Relaxed structures: Mo4S7Se

One point defect at a time was put into Mo4S7Se: Se vacancy; Se-on-Mo antisite (site 2 of 4); Mo vacancy (site 3 of 4). The perfect cell has 48 atoms. Its lattice was held, and the atoms relaxed.

A neutral Se vacancy in Mo4S7Se (P3m1), 48-atom cell, relaxed in PBE+D3(BJ):
{"group": "P3m1", "cell": {"a": 6.329, "c": 24.341}, "sites": [["Mo", "1a", 0, 0, 0.3723], ["Mo", "1a", 0, 0, 0.8766], ["Mo", "1c", "2/3", "1/3", 0.1245], ["Mo", "1c", "2/3", "1/3", 0.6288], ["Mo", "3d", 0, 0.5, 0.8766], ["Mo", "3d", 0, 0.5, 0.3726], ["Mo", "3d", 0.1615, 0.323, 0.629], ["Mo", "3d", "1/6", "1/3", 0.1246], ["S", "1a", 0, 0, 0.0604], ["S", "1a", 0, 0, 0.1887], ["S", "1a", 0, 0, 0.6935], ["S", "1c", "2/3", "1/3", 0.3084], ["S", "1c", "2/3", "1/3", 0.4367], ["S", "1c", "2/3", "1/3", 0.8124], ["S", "1c", "2/3", "1/3", 0.9407], ["S", "3d", 0, 0.5, 0.0604], ["S", "3d", 0.0069, 0.5034, 0.6917], ["S", "3d", 0.1663, 0.3325, 0.4366], ["S", "3d", 0.1667, 0.3333, 0.9407], ["S", "3d", 0.1667, 0.3334, 0.8124], ["S", "3d", 0.1668, 0.3336, 0.3083], ["S", "3d", 0.5, 0, 0.1886], ["Se", "3d", 0.5006, 0.0013, 0.558]]}

A neutral Se-on-Mo antisite (site 2 of 4) in Mo4S7Se (P3m1), 48-atom cell, relaxed in PBE+D3(BJ):
48
Lattice="6.3289 0 0 -3.1645 5.481 0 0 0 24.3408" pbc="T T T"
S -0.004 1.835 1.482
S 3.16 1.836 1.484
S -1.587 4.575 1.483
S 1.579 4.575 1.483
Mo 1.578 0.921 3.044
Mo 4.742 0.921 3.044
Mo -0.004 3.663 3.044
Mo 3.16 3.664 3.046
S -0.004 1.836 4.602
S 3.16 1.833 4.605
S -1.585 4.576 4.607
S 1.576 4.576 4.607
S 1.685 0.912 7.453
S 4.635 0.912 7.453
S -0.004 3.687 7.535
S 3.16 3.678 7.527
Se -0.004 1.286 9.05
Mo 3.16 1.864 9.074
Mo -1.534 4.591 9.077
Mo 1.525 4.591 9.077
S -0.004 3.693 10.626
S 3.16 3.678 10.623
S 1.676 0.921 10.684
S 4.645 0.921 10.684
Se -0.004 1.843 13.587
Se 3.16 1.841 13.586
Se -1.586 4.584 13.582
Se 1.577 4.584 13.582
Mo 1.577 0.928 15.314
Mo 4.743 0.928 15.314
Mo -0.004 3.671 15.312
Mo 3.16 3.671 15.312
S -0.004 1.843 16.86
S 3.16 1.843 16.859
S -1.587 4.582 16.859
S 1.578 4.582 16.859
S 1.578 0.926 19.768
S 4.742 0.926 19.768
S -0.004 3.667 19.768
S 3.16 3.667 19.768
Mo -0.004 1.84 21.329
Mo 3.16 1.84 21.329
Mo -1.587 4.58 21.329
Mo 1.578 4.58 21.329
S 1.578 0.926 22.89
S 4.742 0.926 22.89
S -0.004 3.667 22.89
S 3.16 3.667 22.89

A neutral Mo vacancy (site 3 of 4) in Mo4S7Se (P3m1), 48-atom cell, spin-polarized, relaxed in PBE+D3(BJ):
{"group": "P3m1", "cell": {"a": 6.329, "c": 24.341}, "sites": [["Mo", "1a", 0, 0, 0.1238], ["Mo", "1b", "1/3", "2/3", 0.3717], ["Mo", "1b", "1/3", "2/3", 0.8756], ["Mo", "3d", 0, 0.5, 0.1238], ["Mo", "3d", 0.3333, 0.1667, 0.8759], ["Mo", "3d", 0.3334, 0.1667, 0.372], ["Mo", "3d", 0.5012, 0.0024, 0.6337], ["S", "1a", 0, 0, 0.3078], ["S", "1a", 0, 0, 0.436], ["S", "1a", 0, 0, 0.8119], ["S", "1a", 0, 0, 0.9401], ["S", "1b", "1/3", "2/3", 0.0597], ["S", "1b", "1/3", "2/3", 0.188], ["S", "1b", "1/3", "2/3", 0.6961], ["S", "3d", 0.0004, 0.5002, 0.9399], ["S", "3d", 0.0007, 0.5004, 0.4361], ["S", "3d", 0.3165, 0.1583, 0.6911], ["S", "3d", 0.3333, 0.1666, 0.188], ["S", "3d", 0.3334, 0.1667, 0.0597], ["S", "3d", 0.5002, 0.0004, 0.3077], ["S", "3d", 0.5005, 0.0009, 0.8116], ["Se", "1b", "1/3", "2/3", 0.5627], ["Se", "3d", 0.3299, 0.165, 0.5595]]}
